Computed properties of Ti3Mo (Amm2)

This crystal was derived from Ti3Nb (Amm2) by replacing Nb by Mo.

How was it computed?
Structure relaxed by r2SCAN in our DFT code. Relaxed separately: PBEsol (our DFT code).

Computing times, on virtual CPUs of a shared AMD EPYC server
Method | k-points | One run
r2SCAN (our DFT code) | 5×15×15 | 62 s on 1 CPU
r2SCAN (VASP) | 5×15×15 | not given
PBEsol (our DFT code) | 5×15×15 | 50 s on 1 CPU
SCAN (VASP) | 5×15×15 | not given
OFR2 (VASP) | 5×15×15 | not given
HSE06 (our DFT code) | 4×12×12 | 53 s on 4 CPUs
One run is the wall time to compute the 4-atom cell from scratch, at fixed geometry with those k-points, plus any analysis of its bands, orbitals and charges, which differs between methods.

The plasma energy is the unscreened one, from the bands' slopes on the Fermi surface, which was sampled on a fine grid of its own, and not on the k-mesh. It is not the plasmon's energy, which is shifted by transitions between bands. Among metals that have been measured, Drude fits to optical data mostly come within 10% of such values for simple and noble metals. They are up to about 40% lower for transition metals and their compounds, and lower still for strongly correlated ones. The mean over directions is a root mean square. The product ρλ of resistivity and mean free path follows from the Fermi surface alone, which was sampled on a fine grid of its own, and not on the k-mesh. It assumes one mean free path λ for all electrons, and gives neither ρ nor λ by itself. The smaller it is, the less resistivity a thin film's or wire's surfaces add. As a guide to real films it is rough: among metals that have been measured, fits to resistivity against thickness match it for some, and are larger for most, at times tenfold. The mean over directions is a harmonic one.

Where are the atoms?
The crystal is orthorhombic (Amm2). Its primitive cell in JSON:
{"lattice_angstrom": [[8.7496, 0.0, 0.0], [0.0, 1.5545, 2.4478], [0.0, -1.5545, 2.4478]], "species": ["Ti", "Ti", "Ti", "Mo"], "fractional": [[0.0, 0.9848, 0.9848], [0.2649, 0.6025, 0.6025], [0.7351, 0.6025, 0.6025], [0.5, 0.0986, 0.0986]]}

What is known of its stability?
At 0 K, PBEsol finds an imaginary vibration in a supercell of 200 atoms, which may only come from too few k-points.

What does the calculation predict?
Method | Formation energy (eV/atom) | Volume per atom (Å³) | Drude plasma energy (mean over directions), in eV | Resistivity times mean free path, ρλ (mean over directions), in 10⁻¹⁶ Ω m²
r2SCAN | −0.008 | 16.65 | 4.20 | 8.73
PBEsol | −0.020 | 16.12 | 4.46 | 7.71

It has no band gap in r2SCAN, and the states at the Fermi level are mainly Ti d. It has none in HSE06 either. mBEEF in the program VASP has no result, as its relaxation didn't settle in 14 steps.